Relaxed structures: MgHg3Zn2S6

One point defect at a time was put into MgHg3Zn2S6: Hg vacancy (site 2 of 3); Zn-on-Hg antisite (site 3 of 3); S interstitial. The perfect cell has 36 atoms. Its lattice was held, and the atoms relaxed.

MgHg3Zn2S6 (P3m1), relaxed in LDA (CP2K):
{"group": "P3m1", "cell": {"a": 3.96, "c": 19.647}, "sites": [["Hg", "1a", 0, 0, 0.0037], ["Hg", "1a", 0, 0, 0.5093], ["Hg", "1b", "1/3", "2/3", 0.331], ["Mg", "1c", "2/3", "1/3", 0.8282], ["S", "1a", 0, 0, 0.131], ["S", "1a", 0, 0, 0.6365], ["S", "1b", "1/3", "2/3", 0.4575], ["S", "1b", "1/3", "2/3", 0.7866], ["S", "1c", "2/3", "1/3", 0.2804], ["S", "1c", "2/3", "1/3", 0.9523], ["Zn", "1b", "1/3", "2/3", 0.6697], ["Zn", "1c", "2/3", "1/3", 0.1638]]}

A neutral Hg vacancy (site 2 of 3) in MgHg3Zn2S6 (P3m1), 36-atom cell, spin-polarized, relaxed in PBE (VASP):
{"group": "P31m", "cell": {"a": 7.039, "c": 20.096}, "sites": [["Hg", "1a", 0, 0, 0.9973], ["Hg", "2b", "1/3", "2/3", 0.497], ["Hg", "2b", "1/3", "2/3", 0.9985], ["Hg", "3c", 0, 0.338, 0.6606], ["Mg", "3c", 0, 0.6677, 0.1755], ["S", "1a", 0, 0, 0.3648], ["S", "1a", 0, 0, 0.8692], ["S", "2b", "1/3", "2/3", 0.366], ["S", "2b", "1/3", "2/3", 0.87], ["S", "3c", 0, 0.305, 0.5376], ["S", "3c", 0, 0.3344, 0.2129], ["S", "3c", 0, 0.6672, 0.7173], ["S", "3c", 0, 0.6674, 0.0507], ["Zn", "3c", 0, 0.3262, 0.3329], ["Zn", "3c", 0, 0.6654, 0.8342]]}

A neutral Zn-on-Hg antisite (site 3 of 3) in MgHg3Zn2S6 (P3m1), 36-atom cell, relaxed in PBE (VASP):
{"group": "P31m", "cell": {"a": 7.039, "c": 20.096}, "sites": [["Hg", "1a", 0, 0, 0.4902], ["Hg", "2b", "1/3", "2/3", 0.0003], ["Hg", "2b", "1/3", "2/3", 0.4903], ["Hg", "3c", 0, 0.335, 0.6708], ["Mg", "3c", 0, 0.6701, 0.1683], ["S", "1a", 0, 0, 0.3612], ["S", "1a", 0, 0, 0.88], ["S", "2b", "1/3", "2/3", 0.3616], ["S", "2b", "1/3", "2/3", 0.8718], ["S", "3c", 0, 0.3334, 0.5429], ["S", "3c", 0, 0.336, 0.2081], ["S", "3c", 0, 0.6687, 0.7224], ["S", "3c", 0, 0.6897, 0.0453], ["Zn", "1a", 0, 0, 0.9995], ["Zn", "3c", 0, 0.334, 0.326], ["Zn", "3c", 0, 0.6701, 0.8399]]}

A neutral Zn-on-Hg antisite (site 3 of 3) in MgHg3Zn2S6 (P3m1), 36-atom cell, relaxed in LDA (CP2K):
{"group": "P31m", "cell": {"a": 6.86, "c": 19.647}, "sites": [["Hg", "1a", 0, 0, 0.4904], ["Hg", "2b", "1/3", "2/3", 0.4907], ["Hg", "2b", "1/3", "2/3", 0.9994], ["Hg", "3c", 0, 0.3354, 0.6706], ["Mg", "3c", 0, 0.6715, 0.1678], ["S", "1a", 0, 0, 0.3622], ["S", "1a", 0, 0, 0.8781], ["S", "2b", "1/3", "2/3", 0.3627], ["S", "2b", "1/3", "2/3", 0.8709], ["S", "3c", 0, 0.3333, 0.5434], ["S", "3c", 0, 0.3368, 0.2105], ["S", "3c", 0, 0.6688, 0.7223], ["S", "3c", 0, 0.6909, 0.0429], ["Zn", "1a", 0, 0, 0.9964], ["Zn", "3c", 0, 0.3341, 0.3282], ["Zn", "3c", 0, 0.6694, 0.8395]]}

A neutral S interstitial in MgHg3Zn2S6 (P3m1), 36-atom cell, relaxed in PBE (VASP):
37
Lattice="6.0962 3.5197 0 6.0962 -3.5197 0 0 0 -20.0955" pbc="T T T"
Hg 4.027 0.012 -20.016
Hg 8.09 0.018 -19.995
Hg 12.152 0.013 -19.999
S 3.981 0.052 -17.466
S 6.032 -3.477 -17.443
S 8.055 0.033 -17.441
Zn 5.997 -1.12 -16.81
Zn 10.101 -1.122 -16.79
Zn 8.063 2.375 -16.791
S 2.026 -1.163 -14.456
S 5.894 -1.097 -14.479
S 10.118 -1.159 -14.45
Hg 7.962 -2.281 -13.705
Hg 6.113 1.218 -13.423
Hg 10.097 1.086 -13.3
S 7.732 -2.02 -11.089
S 6.075 1.389 -10.878
S 3.907 -2.151 -10.83
Hg 3.818 0.463 -10.542
Hg 5.936 -3.29 -9.727
Hg 8.03 0.145 -9.666
S 3.085 -0.001 -8
S 4.967 -0.54 -7.343
S 6.056 3.358 -7.199
S 8.255 0.032 -7.144
Zn 7.971 -2.266 -6.501
Zn 6.3 1.171 -6.423
Zn 10.295 0.968 -6.345
S 2.029 1.16 -4.179
S 6.103 1.171 -4.091
S 10.157 1.149 -4.041
Mg 6.107 -1.18 -3.358
Mg 8.118 2.349 -3.354
Mg 4.053 2.318 -3.35
S 6.068 -1.162 -0.92
S 10.118 -1.161 -0.917
S 8.088 2.364 -0.919

A neutral S interstitial in MgHg3Zn2S6 (P3m1), 36-atom cell, relaxed in LDA (CP2K):
37
Lattice="5.9407 3.4299 0 5.9407 -3.4299 0 0 0 -19.6475" pbc="T T T"
Hg 3.911 0.025 -19.545
Hg 7.884 0.02 -19.496
Hg 11.835 0.022 -19.505
S 3.866 0.057 -17.054
S 5.869 -3.376 -17.016
S 7.845 0.038 -17.012
Zn 5.833 -1.076 -16.419
Zn 9.838 -1.094 -16.397
Zn 7.846 2.324 -16.399
S 9.875 -1.151 -14.112
S 5.74 -1.048 -14.142
S 7.896 2.284 -14.119
Hg 7.759 -2.23 -13.4
Hg 9.84 1.054 -13.035
Hg 5.954 1.18 -13.036
S 7.491 -1.884 -10.873
S 3.786 -2.042 -10.621
S 5.902 1.408 -10.58
Hg 3.671 0.502 -10.328
Hg 5.769 -3.118 -9.515
Hg 7.836 0.196 -9.445
S 2.97 -0.098 -7.877
S 4.892 -0.565 -7.305
S 5.918 3.244 -7.069
S 8.079 -0.005 -6.999
Zn 7.779 -2.246 -6.409
Zn 6.15 1.098 -6.339
Zn 10.062 0.951 -6.24
S 1.999 1.093 -4.138
S 5.957 1.107 -4.062
S 9.924 1.107 -3.991
Mg 5.989 -1.178 -3.258
Mg 3.964 2.233 -3.274
Mg 7.922 2.253 -3.266
S 9.857 -1.117 -0.86
S 7.868 2.302 -0.852
S 5.91 -1.124 -0.845
